Computed properties of TaIr (I41/amd)

The starting structure is a calculated one from the Alexandria database (agm003188439).

Method
The geometry is from r2SCAN (our DFT code, 500 eV cutoff) under symmetry constraints. Values from the hybrid HSE06 (our DFT code) follow a separate relaxation.

Computing times, on virtual CPUs of a shared AMD EPYC server
Method | k-points | One run
r2SCAN (our DFT code) | 13×13×13 | 62 s on 1 CPU
r2SCAN+rVV10 (VASP) | 13×13×13 | not given
r2SCAN-L (VASP) | 13×13×13 | not given
HSE06 (our DFT code) | 11×11×11 | 48 s on 8 CPUs
HISS (our DFT code) | 11×11×11 | 44 s on 8 CPUs
One run is the wall time to compute the 4-atom cell from scratch, at fixed geometry with those k-points, plus any analysis of its bands, orbitals and charges, which differs between methods.

The plasma energy is the unscreened one, from the bands' slopes on the Fermi surface, which was sampled on a fine grid of its own, and not on the k-mesh. It is not the plasmon's energy, which is shifted by transitions between bands. Among metals that have been measured, Drude fits to optical data mostly come within 10% of such values for simple and noble metals. They are up to about 40% lower for transition metals and their compounds, and lower still for strongly correlated ones. The mean over directions is a root mean square. Spin-orbit coupling can matter with Ir and Ta: in tests on metals with 5d elements, it lowered the plasma energy by 5% typically and 17% at most. The resistivity is only the part that phonons cause in a perfect, ordered crystal, by the Boltzmann equation with harmonic phonons and no thermal expansion. In tests, half of 74 compounds measured 1.1 to 2 times r2SCAN's value, or 1.2 to 2.1 times PBEsol's, in part from their defects. A quarter measured more, carbides often several times as much, and a few about a third less than was computed. Spin-orbit coupling is left out, and can matter with Ir or Ta: in tests with Ta, W, Re, Ir and Pt, leaving it out put the resistivity 4 to 36% low. The mean over directions is the inverse of the mean conductivity, and is near a polycrystal's value. HSE06 tends to make a metal's bands too wide and its moments too large, so a GGA is often nearer to measurement.

Structure
The crystal is tetragonal (I41/amd). Its primitive cell in POSCAR format:
TaIr
1.0
-1.9486 1.9486 4.1924
1.9486 -1.9486 4.1924
1.9486 1.9486 -4.1924
Ta Ir
2 2
Direct
0.25 0.75 0.5
0.5 0.5 0
0 0 0
0.75 0.25 0.5

Stability
At 0 K, r2SCAN finds no imaginary vibration in a supercell of 500 atoms.

Properties
Method | Formation energy (eV/atom) | Volume per atom (Å³) | Resistivity from phonons at 300 K (mean over directions), in μΩ cm | Drude plasma energy (mean over directions), in eV
r2SCAN | −0.568 | 15.92 | 27.1 | 5.12
HSE06 | −0.657 | 15.82 | n/a | n/a

It has no band gap in r2SCAN, and the states at the Fermi level are mainly Ta d and Ir d. It has none in HSE06 or HISS either.